Orthorhombic Pb2Si2GeC3 from first principles

Pb2Si2GeC3 was derived from SnSiGe2 (P-4m2; itself made from Ge by substitution) by replacing Sn by Pb, then replacing 75% of the Ge by C in an ordered pattern.

PBEsol: plane-wave DFT (VASP), gave the structure
MACE-MPA-0: machine-learned potential, relaxed for itself

Computing times, on virtual CPUs of a shared server
Method | k-points | One run
PBEsol (VASP) | 7×7×7 | 5 min on 1 CPU
MACE-MPA-0 | n/a | under 1 s on 1 CPU
One run is the wall time to compute the 8-atom cell from scratch, at fixed geometry with those k-points, plus any analysis of its bands, orbitals and charges, which differs between methods.

A machine-learned potential finds that this structure, once disturbed, distorts and gains at least 122 meV per atom. The density of states is a broadened average over interpolated bands, and can be 20% or more from the value at the Fermi level itself. The formation energy's elemental references include diamond-cubic C.

The crystal is orthorhombic, Fmm2 (No. 42), with a = 6.525 Å, b = 7.383 Å, c = 10.999 Å. Its sites are Si 8c (0, 0.213, 0.0109); C 8b (1/4, 1/4, 0.0974), 4a (0, 0, 0.9213); Ge 4a (0, 0, 0.4066); Pb 8d (0.270, 0, 0.2278).

Method | Formation energy (eV/atom) | Volume per atom (Å³) | Bulk modulus (GPa) | Density of states within 0.4 eV of E_F (states/eV per atom)
PBEsol | 0.752 | 16.56 | n/a | 0.29
MACE-MPA-0 | 0.596 | 16.59 | 110 | n/a

It has no band gap in PBEsol.

At 0 K, MACE-MPA-0 finds no imaginary vibration in a supercell of 64 atoms. In PBEsol it is unstable against its elements.